Orthorhombic Hg3Se2Te from first principles

The starting structure is that of HgSe (F-43m), with 1/3 of the Se replaced by Te in one ordered arrangement.

The geometry is from PBEsol (our DFT code, 420 eV cutoff) under symmetry constraints. Values from the machine-learned potential PET-OMat-S follow a separate relaxation.

Computing times, on virtual CPUs of a shared AMD EPYC server
Method | k-points | One run
PBEsol (our DFT code) | 6×2×4 | 93 s on 1 CPU
r2SCAN (our DFT code) | 6×2×4 | 2.6 min on 1 CPU
HSE06 (VASP) | 3×1×3 | not given
PET-OMat-S | n/a | under 1 s on 1 CPU
One run is the wall time to compute the 12-atom cell from scratch, at fixed geometry with those k-points, plus any analysis of its bands, orbitals and charges, which differs between methods.

For the thermal conductivity, force constants were fitted to randomly displaced supercells, with k-meshes of their own, for the phonons' Boltzmann equation with three-phonon, four-phonon and isotope scattering. The crystal is perfect, ordered and at its 0 K volume, and conduction and scattering by electrons are left out. With PBEsol, half of about 90 measured crystals came within a fifth and nine in ten within a factor of 1.7, not counting the softest and most anharmonic, for which no value is given. Heat that tunnels between modes is added, by Wigner's formula. Where a gap was too narrow for Born charges, long-range dipole forces are left out, which in tests changed a value by up to about 10%. Where vibrations are sensitive to thermal motion, as here, PBEsol has typically come out a sixth too low. A random alloy can conduct several times less than an ordered one, and tens of times less if its masses differ widely.

data_Hg3Se2Te
_symmetry_space_group_name_H-M 'Pmm2'
_symmetry_Int_Tables_number 25
_cell_length_a 4.429
_cell_length_b 13.303
_cell_length_c 6.242
_cell_angle_alpha 90
_cell_angle_beta 90
_cell_angle_gamma 90
loop_
_atom_site_label
_atom_site_fract_x
_atom_site_fract_y
_atom_site_fract_z
Se1 0.5 0 0.7546
Se2 0.5 0.3394 0.7472
Se3 0 0.5 0.248
Te1 0 0.1718 0.2507
Hg1 0 0 0.9962
Hg2 0.5 0.168 0.5229
Hg3 0 0.342 0.9865
Hg4 0.5 0.5 0.4867

Property | PBEsol | PET-OMat-S
Formation energy (eV/atom) | −0.179 | −0.177
Volume per atom (Å³) | 30.65 | 32.80
Mean lattice thermal conductivity at 300 K (W/(m K)) | 0.68 | n/a
Bulk modulus (GPa) | 48 | 38

It has no band gap in PBEsol.

At 0 K, PBEsol finds no imaginary vibration at the zone centre.